ScPt6Ga (P4/mmm)

ScPt6Ga was modelled from ScPt6Zn (P4/mmm) by replacing Zn by Ga.

Method
We optimised the atoms and lattice with plane-wave r2SCAN in our DFT code, keeping the symmetry. For comparison we relaxed it with the hybrid HSE06 (our DFT code), PBEsol (our DFT code) and the machine-learned potential SevenNet-l3i5.

Computing times, on virtual CPUs of a shared AMD EPYC server
Method | k-points | One run
r2SCAN (our DFT code) | 10×10×5 | 71 s on 1 CPU
PBEsol (our DFT code) | 10×10×5 | 41 s on 1 CPU
SCAN+rVV10 (VASP) | 10×10×5 | not given
r2SCAN+SOC (our DFT code) | 10×10×5 | 55 s on 2 CPUs
HSE06 (our DFT code) | 8×8×4 | 57 s on 6 CPUs
SevenNet-l3i5 | n/a | under 1 s on 1 CPU
One run is the wall time to compute the 8-atom cell from scratch, at fixed geometry with those k-points, plus any analysis of its bands, orbitals and charges, which differs between methods.

HSE06 tends to make a metal's bands too wide and its moments too large, so a GGA is often nearer to measurement. The density of states is a broadened average over interpolated bands, and can be 20% or more from the value at the Fermi level itself.

Structure
The crystal is tetragonal (P4/mmm). Its primitive cell in extended XYZ format, in Å:
8
Lattice="3.9537 0 0 0 3.9537 0 0 0 7.8506" pbc="T T T"
Sc 0 0 0
Ga 0 0 3.925
Pt 1.977 1.977 0
Pt 1.977 1.977 3.925
Pt 0 1.977 1.997
Pt 0 1.977 5.854
Pt 1.977 0 1.997
Pt 1.977 0 5.854

Properties
Property | r2SCAN | HSE06 | PBEsol | SevenNet-l3i5
Formation energy (eV/atom) | −0.806 | −0.914 | −0.770 | −0.753
Volume per atom (Å³) | 15.34 | 15.26 | 15.08 | 15.75
Bulk modulus (GPa) | 229 | 228 | 238 | 200
Density of states at E_F (states/eV per atom) | 0.63 | 0.50 | 0.64 | n/a
Shear modulus (GPa) | 82 | 82 | 89 | 64
Debye temperature from elasticity (K) | 292 | 291 | 303 | 259
Highest phonon at Γ (cm⁻¹) | n/a | 258 | 262 | 237

It has no band gap in r2SCAN, and the states at the Fermi level are mainly Pt d. It has none in HSE06 either.

Stability
At 0 K, PBEsol finds no imaginary vibration at the zone centre.